Relaxed structures: Mg15Y

In Mg15Y, one Mg atom in 30 (site 5 of 5) was replaced by Li, Zn or In. All runs used one cell of 32 atoms, in which the atoms and the lattice relaxed.

Mg15Y (P-6m2), relaxed in r2SCAN:
{"group": "P-6m2", "cell": {"a": 6.492, "c": 10.283}, "sites": [["Mg", "1b", 0, 0, 0.5], ["Mg", "2h", "1/3", "2/3", 0.2417], ["Mg", "3j", 0.506, 0.0121, 0], ["Mg", "3k", 0.0039, 0.5019, 0.5], ["Mg", "6n", 0.3339, 0.167, 0.2551], ["Y", "1a", 0, 0, 0]]}

Mg15Y (P-6m2), relaxed in PBEsol:
{"group": "P-6m2", "cell": {"a": 6.476, "c": 10.235}, "sites": [["Mg", "1b", 0, 0, 0.5], ["Mg", "2h", "1/3", "2/3", 0.2428], ["Mg", "3j", 0.5054, 0.0108, 0], ["Mg", "3k", 0.0035, 0.5018, 0.5], ["Mg", "6n", 0.3331, 0.1665, 0.2541], ["Y", "1a", 0, 0, 0]]}

Mg15Y (P-6m2), relaxed in HSE06:
{"group": "P-6m2", "cell": {"a": 6.527, "c": 10.291}, "sites": [["Mg", "1b", 0, 0, 0.5], ["Mg", "2h", "1/3", "2/3", 0.2422], ["Mg", "3j", 0.5063, 0.0125, 0], ["Mg", "3k", 0.0037, 0.5018, 0.5], ["Mg", "6n", 0.3327, 0.1664, 0.2546], ["Y", "1a", 0, 0, 0]]}

Li substituting for Mg (site 5 of 5) in Mg15Y (P-6m2), 1 in 30, relaxed in r2SCAN:
32
Lattice="6.4901 -0.0069 0.0048 -3.251 5.6172 -0.0048 0.0151 -0.0087 20.543" pbc="T T T"
Y 6.473 0.003 0.029
Mg 0.025 3.726 2.464
Mg 1.652 0.929 2.619
Mg 3.261 3.715 2.619
Li 4.853 0.938 2.656
Mg 6.492 -0.008 5.105
Mg -1.593 2.804 5.121
Mg 1.629 2.8 5.137
Mg 0.014 5.588 5.121
Mg 1.632 0.921 7.647
Mg 4.876 0.925 7.641
Mg 3.258 3.737 7.647
Mg 0.012 3.733 7.785
Y 6.484 -0.003 10.28
Mg 3.241 0.058 10.272
Mg 1.683 2.769 10.27
Mg 4.809 2.774 10.272
Mg 0.007 3.736 12.753
Mg 1.631 0.929 12.897
Mg 4.868 0.929 12.901
Mg 3.25 3.734 12.897
Mg 6.496 -0.01 15.419
Mg -1.603 2.817 15.412
Mg 1.61 2.811 15.414
Mg -0.002 5.59 15.412
Mg 1.628 0.928 17.933
Mg 4.873 0.927 17.939
Mg 3.25 3.736 17.933
Mg 0.004 3.738 18.056
Mg 3.246 0.059 20.538
Mg 1.685 2.768 20.535
Mg 4.811 2.769 20.538

Li substituting for Mg (site 5 of 5) in Mg15Y (P-6m2), 1 in 30, relaxed in PBEsol:
32
Lattice="6.4701 -0.0032 0.0015 -3.2378 5.6017 -0.0015 0.0047 -0.0027 20.4527" pbc="T T T"
Y 0 0 0.014
Mg 3.237 0.062 0.003
Mg 4.797 2.764 0.003
Mg 0.017 3.723 2.468
Mg 1.63 0.932 2.599
Li 4.839 0.939 2.631
Mg 3.24 3.721 2.599
Mg 6.463 0.001 5.079
Mg -1.598 2.798 5.096
Mg 1.618 2.798 5.114
Mg 0.01 5.583 5.096
Mg 1.615 0.923 7.621
Mg 4.857 0.928 7.617
Mg 3.241 3.738 7.621
Mg 0.004 3.73 7.738
Y 6.461 0.002 10.231
Mg 3.228 0.056 10.224
Mg 1.667 2.77 10.223
Mg 4.797 2.775 10.224
Mg 0.002 3.731 12.708
Mg 1.616 0.93 12.83
Mg 4.852 0.931 12.831
Mg 3.235 3.734 12.83
Mg 0.003 -0.002 15.346
Mg -1.603 2.811 15.346
Mg 1.603 2.807 15.346
Mg -0.003 5.581 15.346
Mg 1.617 0.929 17.863
Mg 4.859 0.927 17.867
Mg 3.237 3.733 17.863
Mg -0.003 3.734 17.974
Mg 1.669 2.769 20.448

Li substituting for Mg (site 5 of 5) in Mg15Y (P-6m2), 1 in 30, relaxed in HSE06:
32
Lattice="6.5261 -0.0065 0.0023 -3.2687 5.6485 -0.0023 0.0073 -0.0042 20.5513" pbc="T T T"
Y 6.519 -0.003 0.022
Mg 0.022 3.749 2.47
Mg 1.648 0.934 2.617
Mg 3.273 3.748 2.617
Li 4.882 0.942 2.651
Mg 6.522 -0.004 5.1
Mg -1.606 2.819 5.121
Mg 1.64 2.814 5.139
Mg 0.013 5.623 5.121
Mg 4.904 0.93 7.645
Mg 1.631 0.923 7.653
Mg 3.273 3.768 7.653
Mg 0.01 3.756 7.782
Y 6.514 0 10.281
Mg 3.254 0.064 10.274
Mg 1.691 2.785 10.273
Mg 4.828 2.792 10.274
Mg 0.001 3.761 12.764
Mg 1.628 0.935 12.897
Mg 4.894 0.936 12.899
Mg 3.262 3.765 12.897
Mg 6.527 -0.007 15.423
Mg -1.62 2.836 15.42
Mg 1.612 2.831 15.421
Mg -0.008 5.627 15.42
Mg 1.628 0.935 17.945
Mg 3.261 3.765 17.945
Mg 4.901 0.932 17.95
Mg -0.005 3.764 18.063
Mg 1.691 2.785 20.546
Mg 3.266 0.067 20.55
Mg 4.832 2.78 20.55

Zn substituting for Mg (site 5 of 5) in Mg15Y (P-6m2), 1 in 30, relaxed in r2SCAN:
32
Lattice="6.469 -0.0039 0.0177 -3.2379 5.6004 -0.0177 0.0558 -0.0322 20.4273" pbc="T T T"
Y 6.393 0.04 0.128
Mg 3.191 0.08 0.075
Mg 4.757 2.793 0.075
Mg 0.054 3.7 2.468
Mg 1.686 0.936 2.608
Zn 4.891 0.907 2.596
Mg 3.263 3.668 2.608
Mg 6.474 -0.007 5.012
Mg -1.564 2.757 5.014
Mg 0.061 5.573 5.014
Mg 1.627 2.791 5.107
Mg 1.655 0.902 7.566
Mg 4.894 0.905 7.581
Mg 3.278 3.712 7.566
Mg 0.034 3.711 7.708
Mg 3.275 0.045 10.208
Mg 1.71 2.744 10.194
Mg 4.83 2.738 10.208
Y -3.198 5.578 10.183
Mg 0.03 3.713 12.679
Mg 1.652 0.916 12.825
Mg 4.88 0.913 12.836
Mg 3.263 3.708 12.825
Mg -1.577 2.796 15.338
Mg 1.625 2.793 15.343
Mg 0.022 5.564 15.338
Mg 6.489 -0.016 15.36
Mg 1.632 0.909 17.868
Mg 4.864 0.922 17.889
Mg 3.26 3.729 17.868
Mg 0.023 3.718 17.982
Mg 1.709 2.744 20.423

Zn substituting for Mg (site 5 of 5) in Mg15Y (P-6m2), 1 in 30, relaxed in PBEsol:
32
Lattice="6.4511 -0.0003 0.0183 -3.2258 5.5866 -0.0183 0.058 -0.0335 20.3301" pbc="T T T"
Mg 1.645 2.774 -0.001
Y 6.385 0.038 0.123
Mg 3.192 0.075 0.08
Mg 4.756 2.784 0.08
Mg 0.051 3.695 2.466
Mg 1.669 0.937 2.588
Zn 4.891 0.901 2.569
Mg 3.249 3.672 2.588
Mg 6.456 -0.003 4.991
Mg -1.561 2.748 4.985
Mg 0.065 5.565 4.985
Mg 1.625 2.786 5.081
Mg 1.646 0.899 7.54
Mg 3.269 3.711 7.54
Mg 4.883 0.905 7.554
Mg 0.032 3.706 7.657
Mg 1.701 2.742 10.144
Y -3.185 5.563 10.135
Mg 3.267 0.039 10.159
Mg 4.825 2.737 10.159
Mg 0.032 3.705 12.629
Mg 1.645 0.913 12.754
Mg 4.872 0.911 12.766
Mg 3.257 3.705 12.754
Mg 6.475 -0.014 15.29
Mg -1.57 2.786 15.265
Mg 1.626 2.785 15.271
Mg 0.028 5.553 15.265
Mg 1.628 0.905 17.793
Mg 4.859 0.919 17.815
Mg 3.256 3.724 17.793
Mg 0.025 3.71 17.887

Zn substituting for Mg (site 5 of 5) in Mg15Y (P-6m2), 1 in 30, relaxed in HSE06:
32
Lattice="6.5051 0.0005 0.0155 -3.2521 5.6338 -0.0155 0.0491 -0.0283 20.4591" pbc="T T T"
Mg 1.668 2.793 -0.001
Y 6.447 0.034 0.105
Mg 3.219 0.084 0.07
Mg 4.79 2.804 0.07
Mg 0.045 3.73 2.478
Mg 1.676 0.944 2.607
Zn 4.936 0.906 2.588
Mg 3.273 3.71 2.607
Mg 6.512 -0.004 5.034
Mg -1.577 2.777 5.03
Mg 0.059 5.611 5.03
Mg 1.635 2.812 5.114
Mg 1.654 0.91 7.589
Mg 4.921 0.915 7.602
Mg 3.292 3.746 7.589
Mg 0.03 3.739 7.718
Mg 3.29 0.053 10.225
Mg 1.719 2.764 10.212
Mg 4.852 2.758 10.225
Y -3.215 5.612 10.204
Mg 0.026 3.741 12.704
Mg 1.651 0.924 12.839
Mg 4.909 0.922 12.85
Mg 3.278 3.743 12.839
Mg 6.522 -0.009 15.38
Mg -1.588 2.813 15.361
Mg 1.631 2.814 15.363
Mg 0.022 5.603 15.361
Mg 1.634 0.917 17.893
Mg 4.894 0.931 17.916
Mg 3.275 3.761 17.893
Mg 0.019 3.745 18.004

In substituting for Mg (site 5 of 5) in Mg15Y (P-6m2), 1 in 30, relaxed in r2SCAN:
32
Lattice="6.4913 0.0044 0.018 -3.2419 5.6238 -0.018 0.0567 -0.0328 20.5041" pbc="T T T"
Mg 3.193 0.073 0.014
Mg 4.783 2.827 0.014
Y 6.437 0.036 0.063
Mg 0.028 3.736 2.478
Mg 1.662 0.947 2.615
In 4.884 0.932 2.637
Mg 3.26 3.716 2.615
Mg -1.571 2.805 5.092
Mg 1.619 2.817 5.133
Mg -3.206 5.603 5.091
Mg 0.035 5.587 5.092
Mg 1.666 0.924 7.627
Mg 4.908 0.919 7.646
Mg 3.282 3.724 7.627
Mg 0.033 3.733 7.759
Mg 1.727 2.755 10.247
Y -3.186 5.591 10.23
Mg 3.299 0.046 10.261
Mg 4.859 2.748 10.261
Mg 0.039 3.73 12.727
Mg 1.666 0.921 12.87
Mg 4.906 0.92 12.881
Mg 3.285 3.725 12.87
Mg 6.524 -0.015 15.401
Mg -1.567 2.804 15.378
Mg 1.642 2.804 15.383
Mg 0.038 5.584 15.378
Mg 1.645 0.916 17.901
Mg 4.891 0.928 17.92
Mg 3.279 3.745 17.901
Mg 0.038 3.73 18.013
Mg 1.722 2.758 20.485

In substituting for Mg (site 5 of 5) in Mg15Y (P-6m2), 1 in 30, relaxed in PBEsol:
32
Lattice="6.4715 0.0058 0.0212 -3.2307 5.6073 -0.0212 0.0672 -0.0388 20.4208" pbc="T T T"
Mg 3.186 0.067 0.017
Mg 4.776 2.821 0.017
Y 6.419 0.036 0.068
Mg 0.03 3.725 2.477
Mg 1.655 0.943 2.595
In 4.872 0.929 2.62
Mg 3.252 3.709 2.595
Mg -1.564 2.793 5.069
Mg 1.62 2.807 5.109
Mg -3.192 5.585 5.063
Mg 0.04 5.571 5.069
Mg 1.66 0.917 7.605
Mg 4.901 0.912 7.624
Mg 3.277 3.717 7.605
Mg 0.037 3.721 7.715
Mg 3.295 0.036 10.22
Mg 1.722 2.748 10.205
Mg 4.857 2.742 10.22
Y -3.169 5.572 10.184
Mg 0.046 3.716 12.686
Mg 1.663 0.911 12.809
Mg 4.902 0.912 12.822
Mg 3.283 3.717 12.809
Mg 6.512 -0.018 15.343
Mg -1.557 2.79 15.314
Mg 1.648 2.791 15.321
Mg 0.046 5.566 15.314
Mg 1.645 0.907 17.84
Mg 3.277 3.734 17.84
Mg 4.889 0.919 17.862
Mg 0.046 3.715 17.928
Mg 1.722 2.748 20.403

In substituting for Mg (site 5 of 5) in Mg15Y (P-6m2), 1 in 30, relaxed in HSE06:
32
Lattice="6.5243 0.0068 0.0205 -3.2563 5.6536 -0.0205 0.0649 -0.0374 20.5261" pbc="T T T"
Mg 3.209 0.077 0.014
Mg 4.806 2.843 0.014
Y 6.47 0.038 0.063
Mg 0.029 3.757 2.485
In 4.915 0.936 2.642
Mg 1.666 0.953 2.612
Mg 3.276 3.741 2.612
Mg -1.577 2.82 5.098
Mg 1.628 2.834 5.135
Mg -3.214 5.629 5.095
Mg 0.037 5.616 5.098
Mg 1.671 0.927 7.64
Mg 3.301 3.749 7.64
Mg 4.942 0.921 7.662
Mg 0.036 3.753 7.762
Y -3.193 5.617 10.239
Mg 3.323 0.047 10.274
Mg 1.744 2.767 10.258
Mg 4.889 2.759 10.274
Mg 0.045 3.748 12.744
Mg 1.675 0.92 12.879
Mg 4.944 0.919 12.893
Mg 3.309 3.75 12.879
Mg 6.564 -0.016 15.42
Mg -1.569 2.814 15.394
Mg 1.659 2.816 15.398
Mg 0.046 5.612 15.394
Mg 1.654 0.915 17.924
Mg 4.927 0.929 17.948
Mg 3.302 3.771 17.924
Mg 0.047 3.746 18.025
Mg 1.742 2.768 20.506
